Relaxed structures: Zr3W3Al2C4

In Zr3W3Al2C4, one Zr atom in 12 (site 2 of 3) was replaced by Ti, Nb or Ta. All runs used one cell of 48 atoms, in which the atoms and the lattice relaxed.

Ti substituting for Zr (site 2 of 3) in Zr3W3Al2C4 (P3m1), 1 in 12, relaxed in r2SCAN:
{"group": "P3m1", "cell": {"a": 6.271, "c": 19.144}, "sites": [["Al", "1a", 0, 0, 0.2502], ["Al", "1a", 0, 0, 0.7576], ["Al", "3d", 0.004, 0.502, 0.2505], ["Al", "3d", 0.5008, 0.0017, 0.7573], ["C", "1b", "1/3", "2/3", 0.5666], ["C", "1b", "1/3", "2/3", 0.9296], ["C", "1c", "2/3", "1/3", 0.0801], ["C", "1c", "2/3", "1/3", 0.4174], ["C", "3d", 0.1622, 0.3244, 0.4195], ["C", "3d", 0.1665, 0.333, 0.08], ["C", "3d", 0.3267, 0.1634, 0.5642], ["C", "3d", 0.3332, 0.1666, 0.9296], ["Ti", "1a", 0, 0, 0.4933], ["W", "1b", "1/3", "2/3", 0.14], ["W", "1b", "1/3", "2/3", 0.3616], ["W", "1c", "2/3", "1/3", 0.8696], ["W", "3d", 0.1667, 0.3334, 0.8694], ["W", "3d", 0.3297, 0.1649, 0.3604], ["W", "3d", 0.333, 0.1665, 0.1405], ["Zr", "1a", 0, 0, 0.0045], ["Zr", "1c", "2/3", "1/3", 0.6307], ["Zr", "3d", 0.1661, 0.3321, 0.6321], ["Zr", "3d", 0.5, 0.0001, 0.0044], ["Zr", "3d", 0.5, 0.0001, 0.4916]]}

Ti substituting for Zr (site 2 of 3) in Zr3W3Al2C4 (P3m1), 1 in 12, relaxed in PBEsol:
{"group": "P3m1", "cell": {"a": 6.23, "c": 19.074}, "sites": [["Al", "1a", 0, 0, 0.2503], ["Al", "1a", 0, 0, 0.7571], ["Al", "3d", 0.0034, 0.5017, 0.2506], ["Al", "3d", 0.5008, 0.0016, 0.7567], ["C", "1b", "1/3", "2/3", 0.5666], ["C", "1b", "1/3", "2/3", 0.9297], ["C", "1c", "2/3", "1/3", 0.0798], ["C", "1c", "2/3", "1/3", 0.4179], ["C", "3d", 0.1623, 0.3247, 0.4201], ["C", "3d", 0.1665, 0.3331, 0.0797], ["C", "3d", 0.3264, 0.1632, 0.5642], ["C", "3d", 0.3332, 0.1666, 0.9297], ["Ti", "1a", 0, 0, 0.4932], ["W", "1b", "1/3", "2/3", 0.1395], ["W", "1b", "1/3", "2/3", 0.3623], ["W", "1c", "2/3", "1/3", 0.8698], ["W", "3d", 0.1667, 0.3334, 0.8697], ["W", "3d", 0.3302, 0.1651, 0.361], ["W", "3d", 0.3331, 0.1666, 0.14], ["Zr", "1a", 0, 0, 0.0043], ["Zr", "1c", "2/3", "1/3", 0.6304], ["Zr", "3d", 0.166, 0.3321, 0.6319], ["Zr", "3d", 0.5, 0, 0.4919], ["Zr", "3d", 0.5, 0.0001, 0.0042]]}

Nb substituting for Zr (site 2 of 3) in Zr3W3Al2C4 (P3m1), 1 in 12, relaxed in r2SCAN:
{"group": "P3m1", "cell": {"a": 6.277, "c": 19.165}, "sites": [["Al", "1a", 0, 0, 0.2499], ["Al", "1a", 0, 0, 0.7581], ["Al", "3d", 0.0033, 0.5017, 0.2499], ["Al", "3d", 0.5006, 0.0012, 0.7578], ["C", "1b", "1/3", "2/3", 0.5668], ["C", "1b", "1/3", "2/3", 0.9296], ["C", "1c", "2/3", "1/3", 0.0798], ["C", "1c", "2/3", "1/3", 0.4175], ["C", "3d", 0.1645, 0.3289, 0.4183], ["C", "3d", 0.1665, 0.3331, 0.0797], ["C", "3d", 0.3277, 0.1639, 0.5645], ["C", "3d", 0.3333, 0.1666, 0.9296], ["Nb", "1a", 0, 0, 0.4947], ["W", "1b", "1/3", "2/3", 0.1395], ["W", "1b", "1/3", "2/3", 0.3615], ["W", "1c", "2/3", "1/3", 0.8697], ["W", "3d", 0.1667, 0.3334, 0.8695], ["W", "3d", 0.3307, 0.1653, 0.3599], ["W", "3d", 0.3332, 0.1666, 0.14], ["Zr", "1a", 0, 0, 0.0043], ["Zr", "1c", "2/3", "1/3", 0.6318], ["Zr", "3d", 0.1665, 0.3331, 0.6333], ["Zr", "3d", 0.5, 0.0001, 0.4922], ["Zr", "3d", 0.5, 0.0001, 0.0043]]}

Nb substituting for Zr (site 2 of 3) in Zr3W3Al2C4 (P3m1), 1 in 12, relaxed in PBEsol:
{"group": "P3m1", "cell": {"a": 6.237, "c": 19.089}, "sites": [["Al", "1a", 0, 0, 0.2499], ["Al", "1a", 0, 0, 0.7576], ["Al", "3d", 0.0027, 0.5013, 0.25], ["Al", "3d", 0.5007, 0.0014, 0.7573], ["C", "1b", "1/3", "2/3", 0.5668], ["C", "1b", "1/3", "2/3", 0.9296], ["C", "1c", "2/3", "1/3", 0.0794], ["C", "1c", "2/3", "1/3", 0.4179], ["C", "3d", 0.1645, 0.3291, 0.4189], ["C", "3d", 0.1666, 0.3331, 0.0794], ["C", "3d", 0.3278, 0.1639, 0.5646], ["C", "3d", 0.3332, 0.1666, 0.9296], ["Nb", "1a", 0, 0, 0.4944], ["W", "1b", "1/3", "2/3", 0.139], ["W", "1b", "1/3", "2/3", 0.3621], ["W", "1c", "2/3", "1/3", 0.8699], ["W", "3d", 0.1667, 0.3335, 0.8697], ["W", "3d", 0.3311, 0.1656, 0.3606], ["W", "3d", 0.3333, 0.1666, 0.1395], ["Zr", "1a", 0, 0, 0.0041], ["Zr", "1c", "2/3", "1/3", 0.6314], ["Zr", "3d", 0, 0.5, 0.4925], ["Zr", "3d", 0.1665, 0.3329, 0.633], ["Zr", "3d", 0.5, 0, 0.0041]]}

Ta substituting for Zr (site 2 of 3) in Zr3W3Al2C4 (P3m1), 1 in 12, relaxed in r2SCAN:
{"group": "P3m1", "cell": {"a": 6.275, "c": 19.161}, "sites": [["Al", "1a", 0, 0, 0.2499], ["Al", "1a", 0, 0, 0.758], ["Al", "3d", 0.0048, 0.5024, 0.2501], ["Al", "3d", 0.5009, 0.0019, 0.7577], ["C", "1b", "1/3", "2/3", 0.5668], ["C", "1b", "1/3", "2/3", 0.9296], ["C", "1c", "2/3", "1/3", 0.0798], ["C", "1c", "2/3", "1/3", 0.4174], ["C", "3d", 0.1633, 0.3266, 0.4189], ["C", "3d", 0.1665, 0.3329, 0.0797], ["C", "3d", 0.3261, 0.1631, 0.5639], ["C", "3d", 0.3332, 0.1666, 0.9295], ["Ta", "1a", 0, 0, 0.4947], ["W", "1b", "1/3", "2/3", 0.1394], ["W", "1b", "1/3", "2/3", 0.362], ["W", "1c", "2/3", "1/3", 0.8696], ["W", "3d", 0.1667, 0.3335, 0.8694], ["W", "3d", 0.331, 0.1655, 0.3597], ["W", "3d", 0.3331, 0.1665, 0.1402], ["Zr", "1a", 0, 0, 0.0043], ["Zr", "1c", "2/3", "1/3", 0.6314], ["Zr", "3d", 0, 0.5, 0.4922], ["Zr", "3d", 0.1666, 0.3332, 0.6334], ["Zr", "3d", 0.5, 0.0001, 0.0043]]}

Ta substituting for Zr (site 2 of 3) in Zr3W3Al2C4 (P3m1), 1 in 12, relaxed in PBEsol:
{"group": "P3m1", "cell": {"a": 6.235, "c": 19.088}, "sites": [["Al", "1a", 0, 0, 0.2499], ["Al", "1a", 0, 0, 0.7575], ["Al", "3d", 0.0036, 0.5018, 0.2501], ["Al", "3d", 0.501, 0.0019, 0.7572], ["C", "1b", "1/3", "2/3", 0.5668], ["C", "1b", "1/3", "2/3", 0.9296], ["C", "1c", "2/3", "1/3", 0.0795], ["C", "1c", "2/3", "1/3", 0.4179], ["C", "3d", 0.1637, 0.3273, 0.4194], ["C", "3d", 0.1665, 0.333, 0.0794], ["C", "3d", 0.3266, 0.1633, 0.5642], ["C", "3d", 0.3332, 0.1666, 0.9296], ["Ta", "1a", 0, 0, 0.4944], ["W", "1b", "1/3", "2/3", 0.139], ["W", "1b", "1/3", "2/3", 0.3625], ["W", "1c", "2/3", "1/3", 0.8699], ["W", "3d", 0.1667, 0.3335, 0.8697], ["W", "3d", 0.3315, 0.1657, 0.3605], ["W", "3d", 0.3332, 0.1666, 0.1395], ["Zr", "1a", 0, 0, 0.0041], ["Zr", "1c", "2/3", "1/3", 0.631], ["Zr", "3d", 0.0001, 0.5, 0.4925], ["Zr", "3d", 0.1665, 0.333, 0.6331], ["Zr", "3d", 0.5, 0.0001, 0.0041]]}
